Relaxed structures: TiSi2O6

A uniaxial stress strained TiSi2O6 along [010]. Positive strain is tensile. Indices refer to the conventional cell of the ordered crystal (C222). The atoms and the rest of the lattice relaxed, so that the only stress is the imposed one.

TiSi2O6 (C222), -0.8% uniaxial strain along [010], relaxed in PBE (VASP):
{"group": "C222", "cell": {"a": 5.184, "b": 9.419, "c": 5.88}, "sites": [["O", "4g", 0, 0.2175, 0], ["O", "8l", 0.1979, 0.3883, 0.6805], ["Si", "4k", 0.25, 0.25, 0.8417], ["Ti", "2c", 0, 0.5, 0.5]]}

TiSi2O6 (C222), -1.6% uniaxial strain along [010], relaxed in PBE (VASP):
{"group": "C222", "cell": {"a": 5.189, "b": 9.343, "c": 5.905}, "sites": [["O", "4g", 0, 0.2176, 0], ["O", "8l", 0.1986, 0.3889, 0.6811], ["Si", "4k", 0.25, 0.25, 0.8424], ["Ti", "2c", 0, 0.5, 0.5]]}

TiSi2O6 (C222), -2.4% uniaxial strain along [010], relaxed in PBE (VASP):
{"group": "C222", "cell": {"a": 5.194, "b": 9.267, "c": 5.93}, "sites": [["O", "4g", 0, 0.2177, 0], ["O", "8l", 0.1992, 0.3896, 0.6816], ["Si", "4k", 0.25, 0.25, 0.8432], ["Ti", "2c", 0, 0.5, 0.5]]}

TiSi2O6 (C222), -2.4% uniaxial strain along [010], other dimensions held, relaxed in PBE (VASP):
{"group": "C222", "cell": {"a": 5.179, "b": 9.267, "c": 5.854}, "sites": [["O", "4g", 0, 0.2176, 0], ["O", "8l", 0.2023, 0.3901, 0.6807], ["Si", "4k", 0.25, 0.25, 0.8424], ["Ti", "2c", 0, 0.5, 0.5]]}
